Relaxed structures: MgSe

In MgSe, every Se atom was replaced by O, S or Te. Each began in the structure of MgSe, and the atoms and the lattice relaxed within its symmetry.

MgSe (Fm-3m), relaxed in PW91 (SIESTA):
{"group": "Fm-3m", "cell": {"a": 5.539}, "sites": [["Mg", "4a", 0, 0, 0], ["Se", "4b", 0, 0, 0.5]]}

MgTe (Fm-3m), relaxed in PW91 (SIESTA):
{"group": "Fm-3m", "cell": {"a": 6.008}, "sites": [["Mg", "4a", 0, 0, 0], ["Te", "4b", 0, 0, 0.5]]}
